Computed properties of VW3CN3 (P3m1)

VW3CN3 was derived from NbW3CN3 (P3m1; itself made from WN by substitution) by replacing Nb by V.

Method
VASP relaxed the cell in PBEsol, with PBE PAW potentials (C, N, V_sv, W_sv), a 520 eV cutoff, Gaussian smearing of 0.1 eV. A copy was also relaxed with the machine-learned potential PET-MAD-S 1.6.

Computing times, on virtual CPUs of a shared server
Method | k-points | One run
PBEsol (VASP) | 15×15×3 | 4.6 min on 1 CPU
PET-MAD-S 1.6 | n/a | under 1 s on 1 CPU
One run is the wall time to compute the 8-atom cell from scratch, at fixed geometry with those k-points, plus any analysis of its bands, orbitals and charges, which differs between methods.

The density of states is a broadened average over interpolated bands, and can be 20% or more from the value at the Fermi level itself. The formation energy's elemental references include diamond-cubic C.

Structure
The crystal is trigonal (P3m1). Its primitive cell in JSON:
{"lattice_angstrom": [[1.4212, -2.4616, 0.0], [-2.8424, 0.0, 0.0], [0.0, 0.0, -11.1865]], "species": ["C", "N", "N", "N", "V", "W", "W", "W"], "fractional": [[0.0, 0.0, 0.9943], [0.0, 0.0, 0.7549], [0.0, 0.0, 0.5041], [0.0, 0.0, 0.2474], [0.3333, 0.6667, 0.8751], [0.3333, 0.6667, 0.6313], [0.3333, 0.6667, 0.3751], [0.3333, 0.6667, 0.1178]]}

Properties
Method | Formation energy (eV/atom) | Volume per atom (Å³) | Bulk modulus (GPa) | Density of states at E_F (states/eV per atom)
PBEsol | −0.514 | 9.78 | n/a | 0.43
PET-MAD-S 1.6 | −0.438 | 9.89 | 314 | n/a

It has no band gap in PBEsol, and the states at the Fermi level are mainly W d and V d.

Stability
At 0 K, PET-MAD-S 1.6 finds no imaginary vibration in a supercell of 32 atoms.